Tetragonal NbAsP from first principles

This crystal was built from HfAsP (P4/nmm) by replacing Hf by Nb.

We optimised the atoms and lattice with plane-wave PBEsol in our DFT code, keeping the symmetry. For comparison we relaxed it with the machine-learned potential PET-OMat-S.

Computing times, on virtual CPUs of a shared AMD EPYC server
Method | k-points | One run
PBEsol (our DFT code) | 11×11×5 | 34 s on 1 CPU
r2SCAN (our DFT code) | 11×11×5 | 46 s on 1 CPU
OFR2 (VASP) | 11×11×5 | not given
HSE06 (our DFT code) | 9×9×4 | 53 s on 4 CPUs
HSE03 (our DFT code) | 9×9×4 | 55 s on 4 CPUs
PET-OMat-S | n/a | under 1 s on 1 CPU
PBEsol+DMFT (w2dynamics) | 12×12×6 | not given
One run is the wall time to compute the 6-atom cell from scratch, at fixed geometry with those k-points, plus any analysis of its bands, orbitals and charges, which differs between methods. DMFT's k-points and times are for primitive cells, which can have fewer atoms, and one run covers its bands and all the iterations of its loop.

The formation energy's elemental references include orthorhombic P. The plasma energy is the unscreened one, from the bands' slopes on the Fermi surface, which was sampled on a fine grid of its own, and not on the k-mesh. It is not the plasmon's energy, which is shifted by transitions between bands. Among metals that have been measured, Drude fits to optical data mostly come within 10% of such values for simple and noble metals. They are up to about 40% lower for transition metals and their compounds, and lower still for strongly correlated ones. The mean over directions is a root mean square. The resistivity is only the part that phonons cause in a perfect, ordered crystal, by the Boltzmann equation with harmonic phonons and no thermal expansion. In tests, half of 74 compounds measured 1.1 to 2 times r2SCAN's value, or 1.2 to 2.1 times PBEsol's, in part from their defects. A quarter measured more, carbides often several times as much, and a few about a third less than was computed. The mean over directions is the inverse of the mean conductivity, and is near a polycrystal's value.

The crystal is tetragonal (P4/nmm). Its primitive cell in POSCAR format:
NbAsP
1.0
3.5154 0 0
0 3.5154 0
0 0 7.6745
P As Nb
2 2 2
Direct
0 0 0
0.5 0.5 0
0.5 0 0.6125
0 0.5 0.3875
0.5 0 0.244
0 0.5 0.756

At 0 K, PBEsol finds no imaginary vibration in a supercell of 192 atoms.

Formation energy (eV/atom): PBEsol gives −0.624, PET-OMat-S gives −0.537
Volume per atom (Å³): PBEsol gives 15.81, PET-OMat-S gives 16.26
Resistivity from phonons at 300 K (mean over directions), in μΩ cm: PBEsol gives 36.8
Drude plasma energy (mean over directions), in eV: PBEsol gives 4.73

It has no band gap in PBEsol. It has none in HSE06 or HSE03 either. r2SCAN in our DFT code disagrees on the resistivity from phonons at 300 K (mean over directions), giving 47.0 μΩ cm. Dynamical mean-field theory (PBEsol+DMFT in w2dynamics; U = 3 eV and J = 0.48 eV on Nb d; a static U of 2 eV on As p and 2 eV on P p) describes the paramagnet at 600 K. Such results depend on U and J, and some true Mott insulators stay metals. The paramagnet is a Fermi liquid. It has a mass enhancement of 1.0 and no large unscreened d moment.